Relaxed structures: SnGe3S4

One point defect at a time was put into SnGe3S4: S vacancy (site 1 of 4); S vacancy (site 2 of 4). The perfect cell has 32 atoms. Its lattice was held, and the atoms relaxed.

A neutral S vacancy (site 1 of 4) in SnGe3S4 (Pm), 32-atom cell, relaxed in rev-vdW-DF2 (VASP):
31
Lattice="8.6142 0 -0.014 4.3071 -7.5298 -0.007 -4.291 0 -10.769" pbc="T T T"
Ge 0.583 -5.647 -9.37
Ge 0.571 -1.902 -9.392
Ge 4.878 -1.863 -9.399
Ge 4.844 -5.647 -9.333
S 2.192 -7.525 -9.143
S 6.464 -7.518 -9.137
S 2.192 -3.769 -9.143
S 6.464 -3.776 -9.137
S 4.319 -5.647 -6.969
S 8.687 -5.647 -7.012
S 0.042 -1.886 -7.012
S 4.349 -1.878 -7.019
Ge 7.077 -7.524 -6.72
Ge 2.718 -3.764 -6.697
Ge 7.077 -3.771 -6.72
Ge -1.589 -0.001 -6.69
Ge 5.871 -5.647 -4.148
Ge 1.628 -1.893 -4.079
Ge 5.935 -1.872 -4.086
S 8.735 -7.476 -3.879
Ge 1.829 -5.647 -3.86
S 8.735 -3.819 -3.879
S 4.272 -3.749 -3.892
S -0.035 -0.016 -3.885
S 6.313 -5.647 -1.745
S 2.018 -1.894 -1.666
S 6.325 -1.871 -1.673
Sn 12.241 -7.305 -1.348
Sn 3.627 -3.989 -1.334
Sn 8.151 -3.765 -1.289
Sn 3.844 0 -1.282

A neutral S vacancy (site 2 of 4) in SnGe3S4 (Pm), 32-atom cell, relaxed in rev-vdW-DF2 (VASP):
31
Lattice="8.6142 0 -0.014 4.3071 -7.5298 -0.007 -4.291 0 -10.769" pbc="T T T"
Ge 0.837 -5.818 -9.31
Ge 4.837 -5.654 -9.344
Ge 0.53 -1.876 -9.337
Ge 5.144 -1.712 -9.317
S 2.168 -3.77 -9.121
S 6.476 -3.76 -9.128
S 2.135 0 -9.083
S 8.678 -5.644 -7.053
S 4.22 -5.702 -7.015
S 4.371 -1.886 -7.046
S -0.087 -1.828 -7.009
Ge -1.841 0 -7.019
Ge 2.731 -3.778 -6.714
Ge 7.038 -3.752 -6.721
Ge 2.777 0 -6.681
Ge 5.889 -5.656 -4.097
Ge 1.621 -5.641 -4.103
Ge 1.581 -1.874 -4.09
Ge 5.928 -1.888 -4.11
S 4.298 -3.774 -3.863
S 8.605 -3.755 -3.87
S -0.034 0 -3.883
S 4.323 0 -3.893
S 6.361 -5.656 -1.68
S 10.619 -5.648 -1.693
S 2.054 -1.874 -1.673
S 6.312 -1.882 -1.686
Sn -0.459 0 -1.256
Sn 3.889 0 -1.274
Sn 3.846 -3.788 -1.212
Sn 8.153 -3.742 -1.219
